Relaxed structures: Ga2V2O7

Films of Ga2V2O7 with (110) faces were cut to different thicknesses. Each has the bulk's composition, and bare surfaces. Indices refer to the conventional cell of the ordered crystal (C2/m). The in-plane lattice was held at the bulk's, and all atoms relaxed.

The (110) surface of Ga2V2O7 (C2/m), 4.9 Å film, spin-polarized, relaxed in r2SCAN:
11
Lattice="5.043 -0.0083 0 -0.5449 5.1762 0 0 0 17.1814" pbc="T T F"
O 3.779 2.365 6.613
O 0.965 4.963 6.601
V 2.767 0.96 7.233
Ga -0.367 3.855 7.257
O 3.395 5.045 8.062
O 1.982 1.685 8.591
O 0.025 3.502 9.119
V 1.197 2.41 9.948
Ga 3.787 4.691 9.924
O 0.186 1.005 10.568
O 2.455 3.583 10.58

The (110) surface of Ga2V2O7 (C2/m), 4.9 Å film, spin-polarized, relaxed in PBEsol:
11
Lattice="5.0393 0.0004 0 -0.5355 5.1832 0 0 0 17.1814" pbc="T T F"
O 3.773 2.363 6.609
O 0.982 4.979 6.598
V 2.765 0.967 7.232
Ga -0.356 3.854 7.253
O 3.4 5.062 8.057
O 1.984 1.691 8.591
O 0.032 3.503 9.125
V 1.203 2.415 9.949
Ga 3.788 4.711 9.928
O 0.195 1.019 10.572
O 2.45 3.586 10.583

The (110) surface of Ga2V2O7 (C2/m), 4.9 Å film, spin-polarized, relaxed in r2SCAN+rVV10:
11
Lattice="5.0315 -0.0066 0 -0.5419 5.159 0 0 0 17.1814" pbc="T T F"
O 3.773 2.358 6.608
O 0.965 4.946 6.596
V 2.761 0.958 7.231
Ga -0.362 3.841 7.258
O 3.389 5.029 8.064
O 1.978 1.68 8.591
O 0.026 3.49 9.118
Ga 3.777 4.678 9.924
V 1.196 2.402 9.951
O 0.184 1.002 10.573
O 2.45 3.573 10.585

The (110) surface of Ga2V2O7 (C2/m), 9.7 Å film, spin-polarized, relaxed in r2SCAN:
22
Lattice="5.043 -0.0083 0 -0.5449 5.1762 0 0 0 22.0419" pbc="T T F"
O 4.025 1.987 6.522
O 1.32 4.692 6.607
Ga -0.015 3.467 7.164
V 3.095 0.644 7.292
O 3.782 4.692 7.949
O 2.456 1.316 8.67
O 0.329 2.95 8.919
Ga 4.232 4.18 9.804
V 1.482 2.045 10.131
O 0.647 0.386 10.555
O 2.647 3.628 10.556
O 2.785 1.185 11.487
O 0.24 3.12 11.486
V 1.404 4.703 11.911
Ga 3.697 2.56 12.238
O 2.558 3.798 13.123
O 0.975 0.256 13.372
O 4.148 2.048 14.093
V 0.336 0.928 14.749
Ga 2.901 3.281 14.878
O 1.566 2.056 15.435
O 3.905 4.753 15.52

The (110) surface of Ga2V2O7 (C2/m), 9.7 Å film, spin-polarized, relaxed in PBEsol:
22
Lattice="5.0393 0.0004 0 -0.5355 5.1832 0 0 0 22.0419" pbc="T T F"
O 4.02 2.001 6.541
O 1.325 4.712 6.62
Ga -0.012 3.481 7.164
V 3.089 0.658 7.309
O 3.781 4.711 7.98
O 2.438 1.347 8.702
O 0.351 2.95 8.93
Ga 4.24 4.192 9.816
V 1.494 2.039 10.117
O 0.651 0.408 10.563
O 2.645 3.618 10.578
O 2.78 1.172 11.479
O 0.251 3.145 11.464
V 1.402 4.725 11.925
Ga 3.696 2.572 12.226
O 2.545 3.813 13.111
O 0.994 0.233 13.339
O 4.154 2.053 14.062
V 0.343 0.923 14.733
Ga 2.908 3.282 14.878
O 1.571 2.051 15.421
O 3.915 4.762 15.501

The (110) surface of Ga2V2O7 (C2/m), 9.7 Å film, spin-polarized, relaxed in r2SCAN+rVV10:
22
Lattice="5.0315 -0.0066 0 -0.5419 5.159 0 0 0 22.0419" pbc="T T F"
O 4.016 1.986 6.522
O 1.318 4.676 6.611
Ga -0.012 3.455 7.169
V 3.087 0.647 7.296
O 3.777 4.682 7.955
O 2.448 1.318 8.676
O 0.323 2.936 8.924
Ga 4.217 4.173 9.803
V 1.48 2.04 10.133
O 0.64 0.388 10.562
O 2.636 3.621 10.554
O 2.784 1.18 11.48
O 0.246 3.106 11.488
V 1.403 4.687 11.909
Ga 3.696 2.547 12.239
O 2.559 3.79 13.117
O 0.976 0.25 13.365
O 4.136 2.038 14.086
V 0.337 0.921 14.746
Ga 2.894 3.272 14.873
O 1.564 2.051 15.431
O 3.898 4.734 15.52

The (110) surface of Ga2V2O7 (C2/m), 14.6 Å film, spin-polarized, relaxed in r2SCAN:
33
Lattice="5.043 -0.0083 0 -0.5449 5.1762 0 0 0 26.9023" pbc="T T F"
O 4.353 1.651 6.509
O 1.668 4.334 6.563
Ga 0.324 3.127 7.139
V 3.428 0.292 7.262
O 4.134 4.368 7.925
O 2.752 0.935 8.633
O 0.69 2.639 8.896
Ga 4.6 3.874 9.783
V 1.826 1.705 10.099
O 3.057 3.203 10.516
O 0.935 0.091 10.6
O 3.114 0.762 11.42
O 0.638 2.832 11.47
V 1.72 4.398 12.028
Ga 4.064 2.176 12.12
O 2.952 3.44 13.044
O 0.904 5.063 13.451
O 4.444 1.502 13.858
Ga 3.333 2.765 14.782
V 0.633 0.552 14.874
O 1.715 2.118 15.432
O 4.282 4.179 15.482
O 1.419 4.859 16.302
O 4.339 1.739 16.386
V 0.527 3.245 16.804
Ga 2.796 1.068 17.119
O 1.663 2.311 18.006
O -0.399 4.014 18.269
O 3.263 0.574 18.977
V 3.968 4.65 19.641
Ga 2.029 1.823 19.763
O 0.685 0.616 20.34
O 3.043 3.29 20.393

The (110) surface of Ga2V2O7 (C2/m), 14.6 Å film, spin-polarized, relaxed in PBEsol:
33
Lattice="5.0393 0.0004 0 -0.5355 5.1832 0 0 0 26.9023" pbc="T T F"
O 4.333 1.669 6.531
O 1.658 4.356 6.584
Ga 0.311 3.142 7.145
V 3.407 0.31 7.284
O 4.12 4.391 7.959
O 2.725 0.967 8.672
O 0.693 2.636 8.914
Ga 4.593 3.89 9.801
V 1.821 1.709 10.096
O 3.035 3.206 10.534
O 0.935 0.112 10.613
O 3.104 0.762 11.416
O 0.636 2.848 11.454
V 1.717 4.412 12.026
Ga 4.057 2.184 12.119
O 2.942 3.449 13.048
O 0.912 5.072 13.451
O 4.458 1.513 13.855
Ga 3.342 2.778 14.784
V 0.643 0.549 14.876
O 1.724 2.114 15.449
O 4.295 4.2 15.487
O 1.425 4.85 16.289
O 4.364 1.756 16.369
V 0.539 3.253 16.807
Ga 2.806 1.072 17.101
O 1.667 2.325 17.989
O -0.365 3.995 18.23
O 3.279 0.572 18.943
V 3.992 4.652 19.619
Ga 2.049 1.819 19.757
O 0.702 0.605 20.318
O 3.066 3.293 20.371

The (110) surface of Ga2V2O7 (C2/m), 14.6 Å film, spin-polarized, relaxed in r2SCAN+rVV10:
33
Lattice="5.0315 -0.0066 0 -0.5419 5.159 0 0 0 26.9023" pbc="T T F"
O 4.322 1.669 6.516
O 1.645 4.332 6.576
Ga 0.304 3.131 7.155
V 3.398 0.312 7.272
O 4.109 4.378 7.941
O 2.725 0.956 8.647
O 0.657 2.64 8.913
Ga 4.56 3.888 9.792
V 1.803 1.717 10.11
O 3.018 3.223 10.524
O 0.915 0.104 10.621
O 3.103 0.772 11.411
O 0.633 2.825 11.481
V 1.716 4.388 12.023
Ga 4.057 2.166 12.128
O 2.955 3.44 13.042
O 0.904 5.047 13.451
O 4.426 1.488 13.86
Ga 3.324 2.762 14.774
V 0.634 0.547 14.88
O 1.717 2.109 15.422
O 4.278 4.156 15.491
O 1.434 4.83 16.281
O 4.363 1.705 16.379
V 0.547 3.217 16.792
Ga 2.821 1.04 17.111
O 1.693 2.294 17.989
O -0.376 3.979 18.256
O 3.272 0.55 18.962
V 3.983 4.616 19.631
Ga 2.045 1.803 19.748
O 0.705 0.602 20.326
O 3.059 3.259 20.386
